Relaxed structures: YSi2NbO8

In YSi2NbO8, one Si atom in 4 (site 2 of 2) was replaced by B, Al or In. All runs used one cell of 24 atoms, in which the atoms and the lattice relaxed.

YSi2NbO8 (I-4), relaxed in PBE (GPAW):
{"group": "I-4", "cell": {"a": 4.77, "c": 10.77}, "sites": [["Nb", "2c", 0, 0.5, 0.25], ["O", "8g", 0.1462, 0.7437, 0.4165], ["O", "8g", 0.1736, 0.2341, 0.8179], ["Si", "2b", 0, 0, 0.5], ["Si", "2d", 0, 0.5, 0.75], ["Y", "2a", 0, 0, 0]]}

B substituting for Si (site 2 of 2) in YSi2NbO8 (I-4), 1 in 4, spin-polarized, relaxed in PBE (GPAW):
24
Lattice="-2.3665 -2.3521 -5.3791 2.3665 2.3521 -5.3791 4.7419 -4.7131 0" pbc="T T T"
Y 2.371 -2.357 -10.746
O 3.653 -4.061 -9.967
O 1.089 -0.652 -9.967
Si 4.721 -2.369 -8.074
Si 0.021 -2.344 -8.074
O 3.925 -3.636 -7.334
O 0.817 -1.077 -7.334
O 1.691 -3.572 -6.275
O 3.051 -1.141 -6.275
O 3.02 -5.954 -6.214
O 1.722 1.241 -6.214
Si 2.371 -2.357 -5.369
Y 0 0 -5.387
O 3.601 -3.038 -4.475
O 1.141 -1.675 -4.475
O 3.656 -5.522 -3.391
O 1.093 -3.903 -3.426
O 3.649 -0.81 -3.426
O 1.086 0.809 -3.391
Nb 4.73 -2.408 -2.661
Nb 0.011 -2.305 -2.661
O 3.165 -3.441 -1.974
O 1.577 -1.272 -1.974
B 0 0 -0.013

Al substituting for Si (site 2 of 2) in YSi2NbO8 (I-4), 1 in 4, spin-polarized, relaxed in PBE (GPAW):
24
Lattice="-2.4173 -2.4171 -5.3185 2.4173 2.4171 -5.3185 4.8186 -4.8183 0" pbc="T T T"
Y 2.409 -2.409 -10.613
O 3.473 -4.135 -9.678
O 1.346 -0.683 -9.678
Nb 2.467 -4.789 -7.987
Nb 2.351 -0.029 -7.987
O 4.005 -3.634 -7.232
O 0.814 -1.184 -7.232
O 3.113 -5.88 -6.317
O 1.706 1.062 -6.317
O 1.719 -3.646 -6.187
O 3.099 -1.173 -6.187
Si 2.409 -2.409 -5.296
Y 0 0 -5.339
O 3.638 -3.115 -4.408
O 1.18 -1.703 -4.408
O 3.638 -5.64 -3.454
O 1.181 0.821 -3.454
O 1.152 -3.981 -3.377
O 3.667 -0.838 -3.377
Si 2.427 -4.796 -2.658
Si 2.392 -0.022 -2.658
O 3.254 -3.569 -1.881
O 1.565 -1.249 -1.881
Al 0 0 -0.036

In substituting for Si (site 2 of 2) in YSi2NbO8 (I-4), 1 in 4, spin-polarized, relaxed in PBE (GPAW):
24
Lattice="-2.553 -2.6479 -5.2859 2.553 2.6479 -5.2859 4.724 -4.9136 0" pbc="T T T"
O 3.395 -4.175 -9.557
O 1.329 -0.739 -9.557
Nb 2.462 -4.776 -8.053
Nb 2.262 -0.138 -8.053
Si -0.102 -2.5 -7.893
Si 4.826 -2.413 -7.893
O 3.959 -3.639 -7.154
O 0.765 -1.275 -7.154
O 2.969 -5.764 -6.406
O 1.755 0.85 -6.406
O 1.647 -3.724 -6.086
O 3.077 -1.19 -6.086
Si 2.362 -2.457 -5.202
Y 0 0 -5.239
O 3.616 -3.102 -4.295
O 1.108 -1.812 -4.295
O 3.455 -5.853 -3.49
O 1.269 0.939 -3.49
O 1.034 -4.222 -3.375
O 3.69 -0.692 -3.375
O 3.07 -3.961 -1.658
O 1.654 -0.953 -1.658
In 0 0 -0.478
Y 2.362 -2.457 -0.011
